Relaxed structures: BaAlGe

One point defect at a time was put into BaAlGe: Al vacancy; Ge vacancy; H interstitial. The perfect cell has 24 atoms. Its lattice was held, and the atoms relaxed.

BaAlGe (P-6m2), relaxed in r2SCAN (VASP):
{"group": "P-6m2", "cell": {"a": 4.349, "c": 5.207}, "sites": [["Al", "1d", "1/3", "2/3", 0.5], ["Ba", "1e", "2/3", "1/3", 0], ["Ge", "1b", 0, 0, 0.5]]}

A neutral Al vacancy in BaAlGe (P-6m2), 24-atom cell, relaxed in r2SCAN (VASP):
{"group": "P-6m2", "cell": {"a": 8.698, "c": 10.414}, "sites": [["Al", "1b", 0, 0, 0.5], ["Al", "3j", 0.5066, 0.0131, 0], ["Al", "3k", 0.0024, 0.5012, 0.5], ["Ba", "2i", "2/3", "1/3", 0.2476], ["Ba", "6n", 0.1613, 0.3226, 0.2373], ["Ge", "1c", "1/3", "2/3", 0], ["Ge", "1d", "1/3", "2/3", 0.5], ["Ge", "3j", 0.3233, 0.1617, 0], ["Ge", "3k", 0.3335, 0.1668, 0.5]]}

A neutral Al vacancy in BaAlGe (P-6m2), 24-atom cell, relaxed in PBE (Quantum ESPRESSO):
{"group": "P-6m2", "cell": {"a": 8.77, "c": 10.332}, "sites": [["Al", "1b", 0, 0, 0.5], ["Al", "3j", 0.5068, 0.0136, 0], ["Al", "3k", 0.0024, 0.5012, 0.5], ["Ba", "2i", "2/3", "1/3", 0.2485], ["Ba", "6n", 0.1624, 0.3249, 0.2384], ["Ge", "1c", "1/3", "2/3", 0], ["Ge", "1d", "1/3", "2/3", 0.5], ["Ge", "3j", 0.3202, 0.1601, 0], ["Ge", "3k", 0.3332, 0.1666, 0.5]]}

A neutral Ge vacancy in BaAlGe (P-6m2), 24-atom cell, relaxed in r2SCAN (VASP):
{"group": "P-6m2", "cell": {"a": 8.698, "c": 10.414}, "sites": [["Al", "1e", "2/3", "1/3", 0], ["Al", "1f", "2/3", "1/3", 0.5], ["Al", "3j", 0.1616, 0.3232, 0], ["Al", "3k", 0.1672, 0.3343, 0.5], ["Ba", "2h", "1/3", "2/3", 0.2442], ["Ba", "6n", 0.335, 0.1675, 0.2491], ["Ge", "1b", 0, 0, 0.5], ["Ge", "3j", 0.0008, 0.5004, 0], ["Ge", "3k", 0.0006, 0.5003, 0.5]]}

A neutral Ge vacancy in BaAlGe (P-6m2), 24-atom cell, relaxed in PBE (Quantum ESPRESSO):
{"group": "P-6m2", "cell": {"a": 8.77, "c": 10.332}, "sites": [["Al", "1e", "2/3", "1/3", 0], ["Al", "1f", "2/3", "1/3", 0.5], ["Al", "3j", 0.1585, 0.317, 0], ["Al", "3k", 0.1671, 0.3343, 0.5], ["Ba", "2h", "1/3", "2/3", 0.244], ["Ba", "6n", 0.335, 0.1675, 0.249], ["Ge", "1b", 0, 0, 0.5], ["Ge", "3j", 0.0028, 0.5014, 0], ["Ge", "3k", 0.0005, 0.5003, 0.5]]}

A neutral H interstitial in BaAlGe (P-6m2), 24-atom cell, relaxed in r2SCAN (VASP):
{"group": "P3m1", "cell": {"a": 8.698, "c": 10.414}, "sites": [["Al", "1c", "2/3", "1/3", 0.2734], ["Al", "1c", "2/3", "1/3", 0.7685], ["Al", "3d", 0.1663, 0.3326, 0.7588], ["Al", "3d", 0.1664, 0.3328, 0.2435], ["Ba", "1b", "1/3", "2/3", 0.5014], ["Ba", "1b", "1/3", "2/3", 0.9982], ["Ba", "3d", 0.3317, 0.1659, 0.5043], ["Ba", "3d", 0.3392, 0.1696, 0.0045], ["Ge", "1a", 0, 0, 0.2661], ["Ge", "1a", 0, 0, 0.7525], ["Ge", "3d", 0.0025, 0.5013, 0.7384], ["Ge", "3d", 0.5001, 0.0003, 0.2525], ["H", "1c", "2/3", "1/3", 0.9341]]}

A neutral H interstitial in BaAlGe (P-6m2), 24-atom cell, relaxed in PBE (Quantum ESPRESSO):
{"group": "P3m1", "cell": {"a": 8.77, "c": 10.332}, "sites": [["Al", "1c", "2/3", "1/3", 0.2718], ["Al", "1c", "2/3", "1/3", 0.7666], ["Al", "3d", 0.1661, 0.3323, 0.2392], ["Al", "3d", 0.1664, 0.3328, 0.7645], ["Ba", "1b", "1/3", "2/3", 0.501], ["Ba", "1b", "1/3", "2/3", 0.9989], ["Ba", "3d", 0.3313, 0.1657, 0.5047], ["Ba", "3d", 0.34, 0.17, 0.0041], ["Ge", "1a", 0, 0, 0.2702], ["Ge", "1a", 0, 0, 0.7481], ["Ge", "3d", 0.0001, 0.5001, 0.2551], ["Ge", "3d", 0.0031, 0.5015, 0.735], ["H", "1c", "2/3", "1/3", 0.9357]]}
